Relaxed structures: CaSi2

The crystal structure of CaSi2 was changed from R-3m to I41/amd or fluorite. The composition was held, and the atoms and the lattice relaxed within each structure's symmetry.

CaSi2 (R-3m), relaxed in LDA (VASP):
{"group": "R-3m", "cell": {"a": 3.829, "c": 29.393}, "sites": [["Ca", "6c", 0, 0, 0.0795], ["Si", "6c", 0, 0, 0.1831], ["Si", "6c", 0, 0, 0.347]]}

CaSi2 (I41/amd), relaxed in LDA (VASP):
{"group": "I4_1/amd", "origin": 2, "cell": {"a": 4.169, "c": 13.402}, "sites": [["Ca", "4b", 0, 0.25, 0.375], ["Si", "8e", 0, 0.25, 0.7903]]}

CaSi2 (Fm-3m), unstable to distortion according to a learned potential, relaxed in r2SCAN (VASP):
{"group": "Fm-3m", "cell": {"a": 6.623}, "sites": [["Ca", "4a", 0, 0, 0], ["Si", "8c", 0.25, 0.25, 0.25]]}

CaSi2 (Fm-3m), unstable to distortion according to a learned potential, relaxed in LDA (VASP):
{"group": "Fm-3m", "cell": {"a": 6.449}, "sites": [["Ca", "4a", 0, 0, 0], ["Si", "8c", 0.25, 0.25, 0.25]]}
